Relaxed structures from a DFT study of Sr on Al's site in AlAs (F-43m)

They can include metastable forms and reference structures, such as a clean host or a free molecule. Learned potentials proposed many of the starting structures, and made any amorphous part.

A periodic cell (Al26As27Sr, charge -1), relaxed in r2SCAN:
54
Lattice="-8.5181 0 8.5181 0 8.5181 8.5181 -8.5181 8.5181 0" pbc="T T T"
Al -5.689 2.884 2.826
Al -2.882 0.032 2.878
As -7.113 7.125 4.237
As -4.259 4.298 4.253
As -9.938 9.979 4.251
Al -5.647 0.033 5.638
Al -2.828 2.882 5.682
Al -5.696 5.705 5.675
Al -8.525 8.542 5.669
As -7.105 4.274 7.088
As -9.941 7.122 7.092
As -4.261 7.117 7.096
As -12.78 9.981 7.086
As -7.103 9.96 7.101
As -9.928 12.84 7.1
Al -5.695 2.851 8.528
Al -2.919 5.639 8.541
Al -8.518 5.692 8.513
Al -11.365 8.546 8.502
Al -5.674 8.538 8.523
Al -8.52 11.395 8.512
Sr -8.475 16.665 8.628
As -9.941 4.278 9.931
As -12.792 7.127 9.917
As -7.097 7.119 9.938
As -9.934 9.962 9.927
As -4.261 9.977 9.938
As -12.823 12.749 9.929
As -7.108 12.84 9.919
As -15.503 10.083 10.049
As -10.281 15.313 10.267
Al -8.497 2.859 11.343
Al -11.356 5.711 11.337
Al -5.669 5.697 11.364
Al -8.514 8.542 11.358
Al -14.18 8.578 11.367
Al -11.367 11.367 11.361
Al -8.565 14.143 11.436
As -15.616 12.759 12.739
As -9.936 7.12 12.774
As -12.762 9.941 12.79
As -7.095 9.977 12.771
As -9.935 12.725 12.836
As -12.779 15.67 12.783
Al -8.484 5.652 14.123
Al -11.346 8.56 14.206
Al -8.543 11.328 14.236
Al -14.189 11.367 14.188
Al -11.362 14.207 14.185
As -15.332 15.368 15.317
As -9.988 9.986 15.571
As -12.719 12.735 15.614
Al -11.32 11.337 17.009
Al -14.12 14.155 16.978

A periodic cell (Al26As27Sr, charge +1), relaxed in r2SCAN:
54
Lattice="-8.5181 0 8.5181 0 8.5181 8.5181 -8.5181 8.5181 0" pbc="T T T"
Al -5.73 3.059 2.791
Al -2.989 0.33 2.96
Al -8.617 5.673 3.058
As -4.266 4.385 4.253
As -7.134 7.159 4.291
As -9.945 10.061 4.347
Al -5.537 0.299 5.518
Al -2.808 3.05 5.713
Al -11.296 5.59 5.737
Al -5.721 5.722 5.704
Al -8.55 8.557 5.714
Al -5.669 11.32 5.653
As -7.107 4.24 7.094
As -9.935 7.097 7.103
As -4.306 7.159 7.115
As -7.136 10.004 7.118
As -12.688 10.053 7.086
As -9.884 13.033 7.159
Al -13.991 5.679 8.422
Al -5.795 2.723 8.52
Al -8.524 5.647 8.511
Al -11.321 8.557 8.491
Al -5.731 8.557 8.53
Al -8.527 11.464 8.511
Sr -8.55 15.908 8.509
Al -3.081 5.666 8.603
As -15.727 9.772 9.832
As -9.943 4.245 9.928
As -7.114 7.097 9.92
As -12.746 7.158 9.904
As -9.915 10.004 9.905
As -4.372 10.071 9.922
As -12.883 12.625 9.929
As -7.176 13.037 9.867
As -10.556 15.398 10.536
Al -8.512 2.736 11.243
Al -5.752 5.586 11.281
Al -11.331 5.724 11.318
Al -14.236 8.559 11.317
Al -8.501 8.557 11.309
Al -11.383 11.314 11.373
As -9.921 7.16 12.733
As -7.099 10.059 12.669
As -15.627 12.639 12.677
As -12.765 15.449 12.749
As -12.787 9.89 12.773
As -9.942 12.633 12.866
Al -8.436 5.673 13.968
Al -11.331 8.566 14.225
Al -8.534 11.25 14.294
As -15.044 15.409 15.021
As -12.697 12.646 15.607
As -9.852 9.791 15.709
Al -11.264 11.265 17.012

A periodic cell (Al26As27Sr, atomic moments summing to 0.6 μB), relaxed in r2SCAN:
54
Lattice="-8.5181 0 8.5181 0 8.5181 8.5181 -8.5181 8.5181 0" pbc="T T T"
Al -5.695 2.96 2.822
Al -2.921 0.174 2.92
Al -8.568 5.64 2.999
As -4.261 4.354 4.255
As -7.115 7.15 4.269
As -9.933 10.036 4.291
Al -5.595 0.173 5.597
Al -2.822 2.966 5.692
Al -11.342 5.676 5.693
Al -5.71 5.718 5.702
Al -8.535 8.566 5.689
As -7.11 4.266 7.106
As -9.938 7.129 7.098
As -4.28 7.149 7.106
As -12.74 10.037 7.101
As -7.108 9.997 7.102
As -9.906 12.93 7.129
Al -5.755 2.796 8.547
Al -14.041 5.647 8.466
Al -8.519 5.692 8.517
Al -11.345 8.567 8.501
Al -5.695 8.564 8.529
Al -8.519 11.427 8.516
Al -2.993 5.654 8.562
Sr -8.494 16.183 8.56
As -9.93 4.267 9.925
As -7.099 7.128 9.935
As -12.764 7.151 9.921
As -15.656 9.891 9.896
As -9.932 9.998 9.929
As -4.296 10.031 9.93
As -12.853 12.707 9.944
As -7.13 12.925 9.905
As -10.414 15.322 10.415
Al -8.486 2.798 11.279
Al -11.331 5.72 11.326
Al -5.691 5.681 11.344
Al -14.222 8.583 11.329
Al -8.504 8.565 11.341
Al -11.381 11.352 11.382
As -7.103 10.03 12.74
As -15.61 12.711 12.701
As -9.927 7.151 12.757
As -12.774 9.904 12.78
As -12.774 15.633 12.779
As -9.943 12.695 12.864
Al -8.47 5.659 14.046
Al -11.325 8.578 14.23
Al -14.173 11.354 14.172
Al -8.549 11.295 14.286
As -15.153 15.34 15.152
As -12.694 12.699 15.61
As -9.88 9.857 15.678
Al -11.27 11.299 17.004

A periodic cell (Al26As27Sr, charge -1), relaxed in r2SCAN:
54
Lattice="-8.5181 0 8.5181 0 8.5181 8.5181 -8.5181 8.5181 0" pbc="T T T"
As -4.245 4.255 4.231
As -7.085 7.097 4.226
As -9.92 9.935 4.232
Al -5.672 5.668 5.657
Al -8.509 8.502 5.655
Al -11.339 11.351 5.658
As -7.084 4.24 7.069
As -9.929 7.078 7.072
As -4.242 7.091 7.069
As -12.766 9.931 7.071
As -7.08 9.928 7.071
As -9.919 12.783 7.075
Al -8.501 5.656 8.493
Al -11.347 8.506 8.489
Al -5.665 8.497 8.497
Al -14.192 11.334 8.506
Al -8.505 11.348 8.492
Al -11.414 14.126 8.507
Sr -8.564 16.729 8.651
As -9.925 4.243 9.912
As -12.774 7.093 9.908
As -7.078 7.074 9.921
As -9.922 9.925 9.915
As -4.246 9.931 9.91
As -12.796 12.715 9.896
As -7.09 12.785 9.904
As -15.472 10.071 10.05
As -10.275 15.259 10.265
Al -11.341 5.673 11.321
Al -14.162 8.545 11.349
Al -8.499 8.5 11.337
Al -11.347 11.342 11.341
Al -17.001 11.357 11.338
Al -5.672 11.353 11.325
Al -14.165 14.169 11.34
Al -2.881 8.51 11.388
Al -8.524 14.118 11.41
As -15.605 12.743 12.736
As -9.923 7.085 12.757
As -12.751 9.912 12.766
As -7.08 9.928 12.751
As -9.904 12.705 12.801
As -12.779 15.626 12.775
Al -16.996 14.147 14.129
Al -11.337 8.535 14.171
Al -14.17 11.344 14.167
Al -8.519 11.312 14.194
Al -11.344 14.17 14.16
Al -14.171 17.018 14.16
As -15.397 15.397 15.38
As -10.019 10.02 15.507
As -12.734 12.738 15.6
Al -11.336 11.339 16.989
Al -14.138 14.147 16.98

A periodic cell (Al26As27Sr, charge -1), relaxed in r2SCAN:
54
Lattice="-8.5181 0 8.5181 0 8.5181 8.5181 -8.5181 8.5181 0" pbc="T T T"
Sr -8.165 8.447 0.386
Al -2.886 5.703 2.833
Al -0.049 2.896 2.888
As -4.31 4.268 4.239
As -7.145 7.114 4.223
As -9.998 9.93 4.23
Al -2.89 2.835 5.66
Al -5.718 5.699 5.662
Al -0.034 5.671 5.664
Al -8.564 8.52 5.657
Al -5.708 11.355 5.679
As -7.126 4.273 7.084
As -9.976 7.1 7.091
As -4.285 7.107 7.089
As -12.838 9.934 7.072
As -7.142 9.931 7.09
As -9.989 12.787 7.079
Al -5.663 2.9 8.508
Al -8.551 5.674 8.517
Al -2.888 5.668 8.518
Al -11.408 8.524 8.501
Al -5.712 8.509 8.512
Al -2.829 11.32 8.497
Al -8.569 11.361 8.495
As -9.986 4.275 9.941
As -12.842 7.117 9.922
As -7.131 7.093 9.938
As -9.975 9.934 9.925
As -4.3 9.947 9.926
As -12.776 12.789 9.913
As -7.155 12.802 9.909
As -10.171 15.44 10.111
As -15.218 10.388 10.373
Al -5.737 11.363 11.329
Al -5.718 5.642 11.354
Al -8.555 8.511 11.356
Al -2.926 8.486 11.361
Al -11.389 11.352 11.362
Al -8.611 14.145 11.394
Al -14.125 8.569 11.462
As -9.978 7.11 12.785
As -7.139 9.948 12.767
As -9.961 12.726 12.824
As -15.678 12.788 12.811
As -12.819 15.603 12.767
As -12.712 9.935 12.877
Al -5.703 8.489 14.142
Al -8.572 11.318 14.239
Al -11.396 14.179 14.192
Al -11.302 8.555 14.287
As -15.471 15.442 15.412
As -12.762 12.726 15.626
As -9.917 9.95 15.67
Al -14.19 14.148 16.975

A periodic cell (Al63As64Sr, charge -1), relaxed in r2SCAN:
128
Lattice="-11.3574 0 11.3574 0 11.3574 11.3574 -11.3574 11.3574 0" pbc="T T T"
Al -5.653 5.651 0.008
Al -5.678 2.838 2.839
As -9.946 9.941 4.245
As -4.26 4.265 4.259
As -7.103 7.105 4.255
As -12.781 12.781 4.253
Al -5.683 0.003 5.686
Al -8.521 2.839 5.68
Al -2.839 2.84 5.678
Al -11.352 5.645 5.712
Al -5.68 5.686 5.678
Al -0.005 5.663 5.666
Al -8.528 8.524 5.673
Al -5.67 11.345 5.689
Al -11.363 11.358 5.67
Al -8.514 14.19 5.68
As -7.098 4.265 7.097
As -9.935 7.1 7.101
As -4.258 7.104 7.101
As -12.777 9.941 7.099
As -7.104 9.932 7.102
As -15.616 12.785 7.1
As -9.942 12.774 7.098
As -12.784 15.618 7.102
Al -5.68 2.841 8.519
Al -8.523 5.677 8.523
Al -2.834 5.689 8.524
Al -11.36 8.516 8.518
Al -5.677 8.523 8.526
Al -14.198 11.359 8.517
Al -8.519 11.358 8.521
Al -11.357 14.199 8.518
Al -5.673 14.188 8.521
Al -8.513 17.026 8.518
As -9.936 4.254 9.938
As -12.775 7.095 9.941
As -7.101 7.099 9.934
As -15.616 9.941 9.939
As -9.939 9.937 9.941
As -4.251 9.936 9.944
As -18.462 12.782 9.933
As -12.777 12.78 9.938
As -7.097 12.773 9.944
As -15.614 15.618 9.932
As -9.943 15.619 9.944
As -12.775 18.478 9.941
Al -11.356 5.668 11.361
Al -5.699 5.657 11.353
Al -14.197 8.516 11.356
Al -8.516 8.515 11.361
Al -17.046 11.358 11.353
Al -11.357 11.359 11.359
Al -5.67 11.354 11.365
Al -19.85 14.223 11.378
Al -14.198 14.199 11.358
Al -8.517 14.198 11.358
Al -11.359 17.051 11.358
Al -14.27 19.81 11.388
Sr -11.327 22.472 11.438
As -12.778 4.253 12.78
As -15.615 7.101 12.781
As -9.937 7.096 12.779
As -18.47 9.941 12.77
As -12.775 9.937 12.777
As -7.098 9.938 12.78
As -15.618 12.774 12.774
As -9.937 12.778 12.779
As -4.254 12.78 12.782
As -18.439 15.628 12.783
As -12.772 15.618 12.773
As -7.103 15.617 12.784
As -15.673 18.392 12.782
As -9.944 18.482 12.771
As -21.124 12.961 12.949
As -13.091 20.997 13.085
Al -14.192 5.678 14.192
Al -17.043 8.525 14.188
Al -11.355 8.515 14.2
Al -19.843 11.395 14.23
Al -14.195 11.358 14.197
Al -8.515 11.358 14.201
Al -22.692 14.226 14.225
Al -17.036 14.19 14.202
Al -11.358 14.197 14.199
Al -19.873 17.032 14.201
Al -14.199 17.025 14.203
Al -8.527 17.048 14.189
Al -17.038 19.867 14.203
Al -11.397 19.806 14.272
Al -14.259 22.702 14.259
As -12.781 7.1 15.616
As -15.614 9.933 15.612
As -9.936 9.938 15.618
As -12.772 12.773 15.619
As -7.099 12.784 15.619
As -21.291 15.632 15.639
As -15.613 15.604 15.621
As -9.933 15.618 15.614
As -18.453 18.448 15.622
As -18.421 12.771 15.654
As -12.778 18.386 15.684
As -15.659 21.291 15.664
Al -14.19 8.524 17.04
Al -11.352 11.354 17.046
Al -14.196 14.187 17.044
Al -17.034 17.024 17.04
Al -19.871 19.868 17.035
Al -14.198 19.866 17.044
As -15.632 12.767 18.443
As -21.29 18.4 18.407
As -18.419 21.289 18.424
As -12.773 9.937 18.465
As -9.933 12.779 18.461
As -18.453 15.605 18.461
As -12.777 15.611 18.459
As -15.614 18.445 18.46
Al -22.683 19.818 19.811
Al -19.823 22.702 19.823
Al -14.209 11.385 19.865
Al -11.377 14.199 19.873
Al -14.194 17.026 19.88
Al -17.03 19.866 19.876
As -21.022 21.032 21.016
As -12.893 12.894 21.182
As -15.62 15.616 21.298
As -18.396 18.392 21.294
Al -14.203 14.202 22.694
Al -19.808 19.815 22.674

A periodic cell (Al63As64Sr, charge +1), relaxed in r2SCAN:
128
Lattice="-11.3574 0 11.3574 0 11.3574 11.3574 -11.3574 11.3574 0" pbc="T T T"
Al -5.706 2.923 2.844
Al -8.531 5.78 2.83
Al -2.979 0.202 2.976
Al -11.402 8.49 3.012
As -4.264 4.318 4.262
As -7.1 7.166 4.26
As -9.947 9.99 4.279
As -12.77 12.859 4.307
Al -5.676 0.09 5.675
Al -8.512 2.917 5.654
Al -2.846 2.923 5.705
Al -11.345 5.65 5.739
Al -5.679 5.738 5.679
Al -14.193 8.522 5.729
Al -8.531 8.554 5.697
Al -11.373 11.395 5.705
As -7.095 4.315 7.094
As -9.942 7.121 7.111
As -4.26 7.166 7.099
As -12.78 9.964 7.115
As -7.111 9.974 7.11
As -15.608 12.827 7.104
As -9.946 12.819 7.111
As -12.779 15.687 7.129
Al -8.377 0.19 8.377
Al -5.653 2.918 8.511
Al -14.18 5.672 8.535
Al -8.532 5.695 8.532
Al -2.83 5.781 8.531
Al -16.989 8.525 8.522
Al -11.36 8.535 8.531
Al -5.698 8.555 8.53
Al -14.193 11.393 8.523
Al -8.531 11.392 8.529
Al -11.366 14.24 8.527
As -9.941 4.258 9.94
As -12.772 7.111 9.943
As -7.112 7.121 9.941
As -15.601 9.964 9.935
As -9.943 9.963 9.942
As -4.28 9.991 9.945
As -12.775 12.812 9.941
As -7.114 12.819 9.944
As -18.409 12.854 9.944
As -15.587 15.683 9.936
As -9.949 15.669 9.948
As -12.745 18.604 9.974
Al -5.739 5.649 11.345
Al -19.713 8.495 11.318
Al -17.011 11.394 11.344
Al -16.98 5.656 11.37
Al -11.358 5.677 11.357
Al -14.184 8.536 11.355
Al -8.532 8.535 11.359
Al -3.012 8.492 11.402
Al -11.358 11.384 11.357
Al -5.707 11.395 11.37
Al -19.931 14.17 11.39
Al -14.19 14.238 11.351
Al -8.528 14.241 11.364
Al -11.36 17.104 11.359
Sr -11.366 21.814 11.365
As -21.335 12.727 12.74
As -9.974 18.602 12.746
As -12.776 4.261 12.775
As -15.605 7.124 12.774
As -9.944 7.111 12.771
As -18.438 9.991 12.772
As -12.774 9.964 12.773
As -7.116 9.964 12.779
As -15.605 12.817 12.771
As -9.942 12.812 12.774
As -4.309 12.859 12.768
As -18.486 15.595 12.773
As -12.769 15.665 12.768
As -7.131 15.688 12.778
As -15.707 18.384 12.813
As -13.293 21.025 13.294
Al -11.323 2.818 14.143
Al -14.183 5.699 14.183
Al -8.536 5.672 14.179
Al -11.356 8.536 14.183
Al -5.729 8.522 14.192
Al -17.02 8.555 14.186
Al -19.894 11.431 14.181
Al -14.187 11.391 14.187
Al -8.523 11.393 14.192
Al -17.05 14.201 14.198
Al -11.351 14.238 14.19
Al -14.216 17.019 14.216
As -12.775 7.124 15.604
As -15.607 9.974 15.607
As -9.935 9.964 15.599
As -18.45 12.778 15.625
As -12.772 12.817 15.604
As -7.105 12.828 15.607
As -21.3 15.599 15.59
As -15.629 15.607 15.628
As -9.936 15.683 15.587
As -18.468 18.438 15.606
As -12.813 18.384 15.708
As -15.666 21.265 15.665
Al -11.37 5.655 16.978
Al -8.522 8.525 16.987
Al -14.186 8.555 17.02
Al -17.037 11.369 17.037
Al -11.344 11.393 17.01
Al -19.876 14.203 17.024
Al -17.037 17.04 17.037
Al -14.198 14.201 17.05
As -12.772 9.991 18.437
As -15.626 12.779 18.449
As -9.945 12.854 18.408
As -18.448 15.61 18.447
As -21.262 18.391 18.369
As -18.398 21.269 18.397
As -12.772 15.595 18.485
As -15.607 18.439 18.467
Al -11.316 8.496 19.711
Al -14.181 11.432 19.893
Al -17.025 14.203 19.876
Al -11.391 14.169 19.931
Al -19.86 17.024 19.859
As -20.794 21.035 20.793
As -12.742 12.728 21.334
As -15.591 15.6 21.299
As -18.371 18.392 21.261
Al -14.144 14.175 22.68

A periodic cell (Al63As64Sr, atomic moments summing to 0.6 μB), relaxed in r2SCAN:
128
Lattice="-11.3574 0 11.3574 0 11.3574 11.3574 -11.3574 11.3574 0" pbc="T T T"
Al -5.629 5.629 0.008
Al -5.694 2.865 2.842
Al -8.527 5.72 2.83
Al -2.944 0.083 2.946
Al -11.391 8.444 2.968
As -4.262 4.274 4.262
As -7.101 7.119 4.257
As -9.945 9.949 4.259
As -12.775 12.806 4.28
Al -0.006 5.634 5.634
Al -5.677 0.03 5.68
Al -8.515 2.864 5.665
Al -2.84 2.865 5.694
Al -11.35 5.628 5.729
Al -5.679 5.695 5.678
Al -14.2 8.503 5.704
Al -8.529 8.523 5.684
Al -5.675 11.339 5.682
Al -11.37 11.357 5.685
Al -8.517 14.176 5.672
As -7.095 4.274 7.096
As -9.937 7.094 7.106
As -4.257 7.118 7.1
As -12.779 9.936 7.106
As -7.108 9.936 7.107
As -15.612 12.794 7.103
As -9.945 12.776 7.102
As -12.779 15.638 7.116
Al -8.412 0.082 8.413
Al -5.663 2.865 8.517
Al -8.528 5.668 8.528
Al -2.83 5.721 8.527
Al -17.011 8.504 8.515
Al -11.36 8.509 8.525
Al -5.686 8.522 8.528
Al -14.196 11.362 8.519
Al -8.526 11.358 8.526
Al -11.359 14.202 8.521
Al -5.669 14.175 8.52
Al -8.508 17.005 8.51
As -9.939 4.238 9.941
As -12.773 7.085 9.942
As -7.106 7.093 9.938
As -15.609 9.936 9.936
As -9.942 9.934 9.943
As -4.262 9.947 9.943
As -18.434 12.806 9.939
As -12.776 12.782 9.939
As -7.102 12.775 9.946
As -15.598 15.638 9.936
As -9.947 15.627 9.947
As -12.758 18.525 9.957
Al -19.749 8.447 11.324
Al -17.029 11.358 11.345
Al -5.723 5.633 11.352
Al -11.356 5.656 11.359
Al -2.963 8.45 11.388
Al -14.19 8.509 11.355
Al -8.524 8.509 11.361
Al -11.357 11.359 11.358
Al -5.685 11.356 11.371
Al -19.899 14.171 11.386
Al -14.194 14.201 11.356
Al -8.521 14.201 11.359
Al -11.358 17.06 11.358
Sr -11.343 22.037 11.38
As -12.774 4.238 12.776
As -15.609 7.094 12.778
As -9.939 7.085 12.775
As -18.456 9.949 12.77
As -12.772 9.934 12.773
As -7.105 9.935 12.781
As -21.27 12.79 12.802
As -15.612 12.777 12.77
As -9.937 12.782 12.778
As -4.281 12.805 12.777
As -18.47 15.587 12.778
As -12.767 15.626 12.768
As -7.116 15.637 12.78
As -15.691 18.372 12.797
As -9.957 18.525 12.758
As -13.212 20.968 13.213
Al -14.186 5.669 14.187
Al -17.031 8.523 14.186
Al -11.353 8.509 14.191
Al -5.701 8.504 14.202
Al -19.879 11.401 14.193
Al -14.188 11.358 14.19
Al -8.517 11.362 14.198
Al -22.686 14.171 14.172
Al -17.043 14.176 14.199
Al -11.355 14.201 14.195
Al -19.881 17.015 14.192
Al -14.205 17.004 14.208
As -12.777 7.094 15.609
As -15.608 9.936 15.608
As -9.934 9.935 15.61
As -18.44 12.754 15.632
As -12.768 12.776 15.613
As -7.101 12.793 15.614
As -21.294 15.587 15.602
As -15.618 15.587 15.622
As -9.934 15.636 15.6
As -18.457 18.429 15.615
As -12.797 18.368 15.698
As -15.665 21.275 15.667
Al -14.187 8.522 17.03
Al -8.513 8.504 17.015
Al -11.344 11.356 17.03
Al -14.195 14.174 17.047
Al -17.035 17.012 17.038
As -15.624 12.752 18.449
As -9.937 12.804 18.434
As -21.276 18.373 18.382
As -18.405 21.275 18.407
As -12.772 9.947 18.454
As -18.451 15.587 18.455
As -12.774 15.58 18.478
As -15.612 18.427 18.461
Al -11.326 8.452 19.753
Al -14.186 11.396 19.887
Al -11.383 14.161 19.908
Al -14.188 17.011 19.885
As -20.865 20.975 20.865
As -12.788 12.772 21.285
As -15.596 15.581 21.298
As -18.376 18.369 21.276
Al -14.165 14.162 22.69

A periodic cell (Al26As27Sr, charge -1), relaxed in r2SCAN:
54
Lattice="-8.5181 0 8.5181 0 8.5181 8.5181 -8.5181 8.5181 0" pbc="T T T"
Al -8.516 11.338 2.835
Al -2.852 0.023 2.873
Al -5.698 2.877 2.859
Al -8.576 5.666 2.926
Al -2.848 5.698 2.86
As -4.278 4.295 4.294
As -7.118 7.13 4.284
As -9.956 9.974 4.288
Al -5.629 0.029 5.637
Al 0 5.616 5.617
Al -8.557 2.842 5.735
Al -2.852 2.872 5.717
Al -11.377 5.691 5.709
Al -5.701 5.716 5.723
Al -8.537 8.549 5.708
Al -5.678 11.376 5.704
As -7.109 4.278 7.13
As -9.948 7.119 7.128
As -4.263 7.129 7.136
As -12.803 9.974 7.131
As -7.108 9.966 7.132
As -9.955 12.832 7.138
Sr -8.284 16.643 8.45
Al -11.305 2.799 8.528
Al -14.108 5.607 8.517
Al -11.374 8.54 8.538
Al -8.528 11.395 8.542
Al -8.528 5.692 8.553
Al -5.683 8.546 8.559
Al -14.216 11.38 8.58
Al -11.421 14.189 8.591
As -9.949 4.272 9.969
As -12.798 7.121 9.958
As -7.102 7.117 9.972
As -9.945 9.963 9.961
As -4.263 9.976 9.972
As -12.815 12.777 9.976
As -7.123 12.836 9.962
As -15.508 10.053 10.067
As -10.146 15.449 10.163
Al -8.521 8.538 11.39
Al -14.188 8.573 11.409
Al -11.37 11.375 11.396
Al -14.207 14.208 11.409
As -15.651 12.722 12.749
As -9.946 7.12 12.809
As -12.767 9.947 12.825
As -7.112 9.978 12.808
As -9.947 12.763 12.849
As -12.75 15.669 12.776
Al -11.35 8.571 14.244
As -15.181 15.19 15.189
As -9.965 9.985 15.6
As -12.704 12.71 15.665

A periodic cell (Al26As27Sr, charge -1), relaxed in r2SCAN:
54
Lattice="-8.5181 0 8.5181 0 8.5181 8.5181 -8.5181 8.5181 0" pbc="T T T"
Sr -8.306 8.042 0.458
Al -5.695 2.892 2.82
Al -2.896 0.045 2.877
As -4.267 4.317 4.234
As -7.116 7.145 4.214
As -9.936 9.994 4.23
Al -5.66 0.035 5.637
Al -2.84 2.89 5.655
Al -11.359 5.695 5.668
Al -5.695 5.723 5.661
Al -8.532 8.559 5.656
Al -8.538 2.771 5.773
As -7.098 4.292 7.086
As -9.94 7.137 7.085
As -4.263 7.128 7.09
As -12.785 9.99 7.067
As -7.101 9.97 7.086
As -9.93 12.839 7.069
Al -11.285 2.81 8.495
Al -5.676 2.877 8.513
Al -8.514 5.711 8.509
Al -2.903 5.652 8.505
Al -5.674 8.549 8.514
Al -11.372 8.562 8.491
Al -8.528 11.399 8.493
As -9.935 4.303 9.935
As -12.802 7.146 9.912
As -7.089 7.129 9.931
As -9.934 9.968 9.916
As -4.266 9.989 9.928
As -12.794 12.76 9.906
As -7.117 12.848 9.91
As -15.413 10.185 10.138
As -10.359 15.238 10.341
Al -11.356 5.737 11.334
Al -5.649 5.703 11.344
Al -8.508 8.55 11.349
Al -8.486 2.914 11.366
Al -14.122 8.616 11.414
Al -11.362 11.373 11.353
Al -8.578 14.102 11.474
As -9.926 7.135 12.769
As -12.699 9.955 12.848
As -7.101 9.985 12.767
As -15.592 12.802 12.76
As -12.785 15.668 12.794
As -9.937 12.683 12.881
Al -8.479 5.683 14.131
Al -14.179 11.383 14.186
Al -11.278 8.571 14.268
As -15.392 15.439 15.366
As -12.702 12.733 15.616
As -9.855 9.878 15.729
Al -14.121 14.165 16.956

A periodic cell (Al26As27Sr, atomic moments summing to 0.6 μB), relaxed in r2SCAN:
54
Lattice="-8.5181 0 8.5181 0 8.5181 8.5181 -8.5181 8.5181 0" pbc="T T T"
Sr -8.442 8.27 0.815
As -9.904 9.902 4.14
As -4.245 4.264 4.204
As -7.124 7.114 4.163
Al -2.813 2.816 5.583
Al -5.682 5.681 5.6
Al -8.52 8.514 5.64
As -12.732 9.934 7.031
As -9.918 12.745 7.029
As -7.085 4.286 7.052
As -9.921 7.101 7.074
As -4.284 7.098 7.051
As -7.099 9.926 7.07
Al -5.602 2.886 8.397
Al -2.921 5.573 8.369
Al -11.309 2.81 8.511
Al -8.499 5.683 8.502
Al -11.337 8.528 8.495
Al -5.69 8.498 8.502
Al -8.525 11.339 8.494
As -9.914 4.28 9.932
As -12.754 7.119 9.925
As -7.091 7.092 9.936
As -9.921 9.929 9.933
As -4.274 9.928 9.912
As -7.109 12.777 9.907
As -12.77 12.746 9.953
As -15.204 10.319 10.205
As -10.455 15.068 10.321
Al -11.321 5.709 11.347
Al -5.688 11.348 11.338
Al -8.452 2.944 11.38
Al -8.501 8.513 11.37
Al -2.982 8.48 11.41
Al -14.047 8.57 11.422
Al -11.339 11.317 11.38
Al -14.205 14.184 11.363
Al -8.549 14.003 11.465
As -9.911 7.108 12.797
As -7.088 9.938 12.784
As -15.592 12.815 12.843
As -12.683 9.93 12.886
As -9.94 12.652 12.902
As -12.835 15.582 12.853
Al -14.166 11.361 14.214
Al -16.981 14.238 14.225
Al -11.36 14.163 14.228
Al -14.229 17.014 14.225
Al -11.25 8.542 14.291
Al -8.521 11.247 14.301
As -15.561 15.595 15.616
As -12.746 12.746 15.658
As -9.861 9.877 15.762
Al -14.165 14.194 17

A periodic cell (Al26As27Sr, charge +1), relaxed in HSE06:
54
Lattice="-8.5181 0 8.5181 0 8.5181 8.5181 -8.5181 8.5181 0" pbc="T T T"
Al -5.736 3.061 2.786
Al -2.991 0.35 2.965
Al -8.615 5.669 3.057
As -4.268 4.379 4.251
As -7.124 7.161 4.281
As -9.937 10.073 4.355
Al -5.533 0.321 5.517
Al -2.802 3.06 5.719
Al -11.297 5.589 5.737
Al -5.721 5.719 5.704
Al -8.546 8.55 5.71
As -7.107 4.237 7.092
As -9.935 7.095 7.102
As -4.3 7.162 7.106
As -7.134 10.002 7.113
As -12.681 10.064 7.096
As -9.877 13.038 7.164
Al -13.992 5.676 8.423
Al -5.801 2.721 8.523
Al -8.525 5.643 8.51
Al -11.326 8.549 8.493
Al -5.73 8.552 8.525
Al -8.53 11.458 8.511
Sr -8.539 15.908 8.519
Al -3.076 5.67 8.6
As -15.74 9.766 9.817
As -9.944 4.241 9.929
As -7.116 7.095 9.918
As -12.756 7.16 9.915
As -9.922 9.998 9.906
As -4.377 10.078 9.912
As -12.881 12.627 9.924
As -7.182 13.034 9.86
As -10.574 15.391 10.56
Al -8.507 2.731 11.236
Al -5.752 5.586 11.28
Al -11.332 5.721 11.318
Al -8.507 8.55 11.31
Al -14.246 8.577 11.308
Al -11.384 11.316 11.372
As -9.93 7.163 12.74
As -7.11 10.064 12.665
As -15.63 12.638 12.676
As -12.765 15.456 12.747
As -12.787 9.886 12.771
As -9.939 12.631 12.867
Al -8.436 5.676 13.971
Al -11.325 8.579 14.231
Al -14.186 11.321 14.169
Al -8.539 11.24 14.305
As -15.022 15.407 15.004
As -12.696 12.642 15.612
As -9.836 9.77 15.724
Al -11.253 11.254 17.007

A periodic cell (Al26As27Sr, charge -1), relaxed in HSE06:
54
Lattice="-8.5181 0 8.5181 0 8.5181 8.5181 -8.5181 8.5181 0" pbc="T T T"
Al -5.687 2.872 2.828
Al -2.884 0.032 2.878
As -4.263 4.299 4.248
As -7.11 7.126 4.245
As -9.937 9.977 4.25
Al -5.648 0.033 5.64
Al -2.838 2.875 5.674
Al -5.692 5.707 5.677
Al -8.527 8.542 5.67
As -7.103 4.278 7.091
As -9.941 7.115 7.089
As -4.263 7.122 7.097
As -12.78 9.977 7.093
As -7.097 9.963 7.091
As -9.934 12.822 7.096
Al -5.693 2.856 8.528
Al -2.912 5.642 8.531
Al -8.519 5.692 8.515
Al -11.361 8.542 8.504
Al -5.679 8.539 8.522
Al -8.52 11.382 8.512
Sr -8.465 16.658 8.63
As -9.941 4.278 9.932
As -12.786 7.128 9.923
As -7.093 7.111 9.939
As -9.942 9.963 9.934
As -4.259 9.974 9.931
As -12.812 12.752 9.924
As -7.107 12.825 9.923
As -15.498 10.088 10.055
As -10.276 15.314 10.265
Al -8.498 2.863 11.345
Al -11.353 5.711 11.34
Al -8.512 8.539 11.353
Al -14.183 8.573 11.367
Al -11.369 11.372 11.365
Al -8.551 14.148 11.431
Al -14.184 14.205 11.364
As -15.62 12.762 12.746
As -9.935 7.125 12.773
As -12.764 9.934 12.787
As -7.103 9.974 12.772
As -9.93 12.736 12.825
As -12.78 15.661 12.783
Al -8.495 5.653 14.128
Al -11.347 8.564 14.206
Al -8.542 11.343 14.229
Al -14.184 11.371 14.183
Al -11.363 14.202 14.184
As -15.333 15.365 15.32
As -9.991 10.004 15.566
As -12.732 12.746 15.618
Al -11.328 11.351 17.008
Al -14.128 14.161 16.994
